Crystal record: MnHg2TeO6 (P-1)

The starting structure is that of CdHg2SeO6 (P-1), with Cd replaced by Mn, and Se replaced by Te.

Method
VASP relaxed the atoms and the lattice in PBE+U, with PBE PAW potentials (O, Mn_pv, Te, Hg), a 520 eV cutoff, Gaussian smearing of 0.05 eV, U = 3.9 eV on Mn d and 4×4×3 k-points along the computed cell's own vectors. r2SCAN was run once at that geometry, with no U, from the same starting spins. The spins are collinear and spin–orbit coupling is left out, so no moment has an orbital part. An atom's moment is the part within a sphere round it, so the atoms' moments needn't add up to the cell's. In a test, such moments on V to Ni lay typically 0.2 to 0.4 μB from measured ordered moments. In a test, a search of spin orders like the one below ended with antiparallel spins for three in four known antiferromagnets, and with parallel ones for seven in eight ferromagnets.

Computing times, on virtual CPUs of a shared Intel Xeon server
Method | k-points | Work | Runs | Total CPU time
PBE+U (VASP) | 4×4×3 | 1 cell of 20 atoms, relaxed | 7 | 3.7 h
r2SCAN (VASP) | 4×4×3 | 1 cell of 20 atoms, fixed geometry | 1 | 78 min
A total includes any relaxation, mostly from another method's geometry, and further runs for band edges, spin states, other properties or references, whose cells and meshes can differ.

The PBE+U formation energy is against the pure elements, each relaxed by the same method but with no U on Mn. It includes the fitted corrections of Wang et al. (2021) that the Materials Project uses: −0.687 eV for each O and −1.668 eV for each Mn. In a test on known compounds, such values lay typically 0.05 eV per atom from measured enthalpies, and over 0.18 in one case of ten. It doesn't show whether the crystal is stable against other compounds.

Results
Net spin moment of the 20-atom cell: PBE+U gives 0.00 μB, r2SCAN gives 0.00 μB
Formation energy: PBE+U gives −1.215 eV/atom
Volume: PBE+U gives 16.52 Å³ per atom

In PBE+U the state given has antiparallel spins that cancel, and a gap at the computed k-points. Its spins started with sizes of 5 μB on Mn. The crystal was first relaxed from a start with parallel spins, and one other pattern of signs was then tried at that geometry. That lay 7 meV per atom of Mn below the first state, so it was relaxed in its turn and is the one given. The first had parallel spins, with a net moment of 10.00 μB for this cell. So small a difference leaves the true order open. The relaxation kept the symmetry of the atoms and their starting spins. Any distortions of under 0.02 Å were then averaged out.

Structure
The crystal is triclinic (P-1). Its 20-atom cell in POSCAR format:
MnHg2TeO6
1.0
6.9879 -0.1436 -0.051
3.039 6.5089 -0.1042
2.7287 0.7852 7.1646
O Mn Te Hg
12 2 2 4
Direct
0.609 0.2079 0.1879
0.4534 0.1836 0.8689
0.9269 0.9317 0.8218
0.7656 0.909 0.5015
0.2715 0.6391 0.5476
0.1592 0.4741 0.1969
0.2344 0.091 0.4985
0.5466 0.8164 0.1311
0.391 0.7921 0.8121
0.8408 0.5259 0.8031
0.7285 0.3609 0.4524
0.0731 0.0683 0.1782
0.3354 0.1434 0.1941
0.6646 0.8566 0.8059
0.7909 0.1366 0.3384
0.2091 0.8634 0.6616
0.8427 0.6458 0.1916
0.1573 0.3542 0.8084
0.6593 0.3539 0.8107
0.3407 0.6461 0.1893

Spin moments in μB, in the same order of atoms:
PBE+U: 0.00 0.00 0.00 0.00 −0.01 0.00 0.00 0.00 0.00 0.00 0.01 0.00 4.59 −4.59 0.01 −0.01 0.02 −0.02 −0.01 0.01
r2SCAN: 0.00 0.00 −0.01 0.00 −0.01 0.01 0.00 0.00 0.00 −0.01 0.01 0.01 4.48 −4.48 0.01 −0.01 0.02 −0.02 −0.01 0.01